Relaxed structures: Cu2O

In Cu2O, every O atom was replaced by S or Se. Each began in the structure of Cu2O, and the atoms and the lattice relaxed within its symmetry.

Cu2O (Pn-3m), relaxed in optB88-vdW (VASP):
{"group": "Pn-3m", "origin": 2, "cell": {"a": 4.297}, "sites": [["Cu", "4c", 0, 0, 0.5], ["O", "2a", 0.25, 0.25, 0.25]]}

Cu2O (Pn-3m), relaxed in r2SCAN0 (VASP):
{"group": "Pn-3m", "origin": 2, "cell": {"a": 4.261}, "sites": [["Cu", "4c", 0, 0, 0.5], ["O", "2a", 0.25, 0.25, 0.25]]}

Cu2S (Pn-3m), relaxed in HSE06 (our DFT code):
{"group": "Pn-3m", "origin": 2, "cell": {"a": 4.973}, "sites": [["Cu", "4c", 0, 0, 0.5], ["S", "2a", 0.25, 0.25, 0.25]]}

Cu2S (Pn-3m), relaxed in optB88-vdW (VASP):
{"group": "Pn-3m", "origin": 2, "cell": {"a": 4.956}, "sites": [["Cu", "4c", 0, 0, 0.5], ["S", "2a", 0.25, 0.25, 0.25]]}

Cu2S (Pn-3m), relaxed in r2SCAN0 (VASP):
{"group": "Pn-3m", "origin": 2, "cell": {"a": 4.935}, "sites": [["Cu", "4c", 0, 0, 0.5], ["S", "2a", 0.25, 0.25, 0.25]]}

Cu2S (Pn-3m), relaxed in LDA (CP2K):
{"group": "Pn-3m", "origin": 2, "cell": {"a": 4.845}, "sites": [["Cu", "4c", 0, 0, 0.5], ["S", "2a", 0.25, 0.25, 0.25]]}

Cu2Se (Pn-3m), unstable to distortion according to a learned potential, relaxed in HSE06 (our DFT code):
{"group": "Pn-3m", "origin": 2, "cell": {"a": 5.244}, "sites": [["Cu", "4c", 0, 0, 0.5], ["Se", "2a", 0.25, 0.25, 0.25]]}

Cu2Se (Pn-3m), unstable to distortion according to a learned potential, relaxed in optB88-vdW (VASP):
{"group": "Pn-3m", "origin": 2, "cell": {"a": 5.236}, "sites": [["Cu", "4c", 0, 0, 0.5], ["Se", "2a", 0.25, 0.25, 0.25]]}

Cu2Se (Pn-3m), unstable to distortion according to a learned potential, relaxed in LAK (VASP):
{"group": "Pn-3m", "origin": 2, "cell": {"a": 5.28}, "sites": [["Cu", "4c", 0, 0, 0.5], ["Se", "2a", 0.25, 0.25, 0.25]]}

Cu2Se (Pn-3m), unstable to distortion according to a learned potential, relaxed in r2SCAN0 (VASP):
{"group": "Pn-3m", "origin": 2, "cell": {"a": 5.202}, "sites": [["Cu", "4c", 0, 0, 0.5], ["Se", "2a", 0.25, 0.25, 0.25]]}

Cu2Se (Pn-3m), unstable to distortion according to a learned potential, relaxed in LDA (CP2K):
{"group": "Pn-3m", "origin": 2, "cell": {"a": 5.12}, "sites": [["Cu", "4c", 0, 0, 0.5], ["Se", "2a", 0.25, 0.25, 0.25]]}
